Cubic KTl3Br4 from first principles

This crystal was derived from KBr (Fm-3m) by replacing 75% of the K by Tl in an ordered pattern.

How was it computed?
The geometry is from r2SCAN (VASP, 450 eV cutoff) under symmetry constraints. Single-point runs followed with the hybrid HSE06 (VASP). Values from PBEsol (VASP) follow a separate relaxation.

Computing times, on virtual CPUs of a shared Intel Xeon server
Method | k-points | One run
r2SCAN (VASP) | 4×4×4 | 2.5 min on 1 CPU
PBEsol (VASP) | 4×4×4 | 66 s on 1 CPU
SCAN (VASP) | 4×4×4 | 4.3 min on 1 CPU
TASK (VASP) | 4×4×4 | 18 min on 1 CPU
HSE06 (VASP) | 3×3×3 | 1.8 min on 12 CPUs
One run is the wall time to compute the 8-atom cell from scratch, at fixed geometry with those k-points, plus any analysis of its bands, orbitals and charges, which differs between methods.

Spin-orbit coupling is left out of the properties listed below, though the crystal holds Tl. The formation energy's elemental references include the Br2 molecule.

Where are the atoms?
The crystal is cubic (Pm-3m). Its primitive cell in extended XYZ format, in Å:
8
Lattice="0 0 -6.6674 0 -6.6674 0 -6.6674 0 0" pbc="T T T"
Tl 0 0 0
Tl -3.334 -3.334 0
Tl -3.334 0 -3.334
K 0 -3.334 -3.334
Br -3.334 -3.334 -3.334
Br 0 0 -3.334
Br 0 -3.334 0
Br -3.334 0 0

K has 6 Br at 3.33 Å; Tl has 6 Br at 3.33 Å.

What is known of its stability?
At 0 K, PBEsol finds a vibration that is very soft or unstable.

What does the calculation predict?
Property | Method and value
Band gap (eV) | r2SCAN gives 2.49, HSE06 gives 2.85, PBEsol gives 1.83
Formation energy (eV/atom) | r2SCAN gives −1.319, PBEsol gives −1.133
Volume per atom (Å³) | r2SCAN gives 37.05, PBEsol gives 35.27
Bulk modulus (GPa) | PBEsol gives 20
Harmonic-mean electron mass (m_e) | r2SCAN gives 0.324, PBEsol gives 0.291
Harmonic-mean hole mass (m_e) | r2SCAN gives 0.42, PBEsol gives 0.35

In r2SCAN the gap is direct in this ordered cell; the valence edge is mainly Br p and Tl s; the conduction edge is mainly Tl p. TASK in the program VASP disagrees on the band gap, giving 4.04 eV.